Relaxed structures: SnGeSeTe

In SnGeSeTe at 2 GPa, every Ge atom was replaced by Cd or Pb. Each began in the structure of SnGeSeTe, and the atoms and the lattice relaxed at 2 GPa within its symmetry.

SnCdSeTe (Pmmm), at 2 GPa, relaxed in r2SCAN (VASP):
{"group": "Pmmm", "cell": {"a": 5.972, "b": 5.973, "c": 5.984}, "sites": [["Cd", "1d", 0.5, 0, 0.5], ["Cd", "1g", 0, 0.5, 0.5], ["Se", "1b", 0.5, 0, 0], ["Se", "1c", 0, 0, 0.5], ["Sn", "1a", 0, 0, 0], ["Sn", "1f", 0.5, 0.5, 0], ["Te", "1e", 0, 0.5, 0], ["Te", "1h", 0.5, 0.5, 0.5]]}

SnCdSeTe (Pmmm), at 2 GPa, relaxed in PBEsol (VASP):
{"group": "Pmmm", "cell": {"a": 5.909, "b": 5.91, "c": 5.916}, "sites": [["Cd", "1d", 0.5, 0, 0.5], ["Cd", "1g", 0, 0.5, 0.5], ["Se", "1c", 0, 0, 0.5], ["Se", "1e", 0, 0.5, 0], ["Sn", "1a", 0, 0, 0], ["Sn", "1f", 0.5, 0.5, 0], ["Te", "1b", 0.5, 0, 0], ["Te", "1h", 0.5, 0.5, 0.5]]}

SnPbSeTe (Pmmm), at 2 GPa, relaxed in r2SCAN (VASP):
{"group": "Pmmm", "cell": {"a": 6.211, "b": 6.211, "c": 6.215}, "sites": [["Pb", "1d", 0.5, 0, 0.5], ["Pb", "1f", 0.5, 0.5, 0], ["Se", "1b", 0.5, 0, 0], ["Se", "1e", 0, 0.5, 0], ["Sn", "1a", 0, 0, 0], ["Sn", "1g", 0, 0.5, 0.5], ["Te", "1c", 0, 0, 0.5], ["Te", "1h", 0.5, 0.5, 0.5]]}

SnPbSeTe (Pmmm), at 2 GPa, relaxed in PBEsol (VASP):
{"group": "Pmmm", "cell": {"a": 6.136, "b": 6.137, "c": 6.14}, "sites": [["Pb", "1d", 0.5, 0, 0.5], ["Pb", "1f", 0.5, 0.5, 0], ["Se", "1b", 0.5, 0, 0], ["Se", "1e", 0, 0.5, 0], ["Sn", "1a", 0, 0, 0], ["Sn", "1g", 0, 0.5, 0.5], ["Te", "1c", 0, 0, 0.5], ["Te", "1h", 0.5, 0.5, 0.5]]}
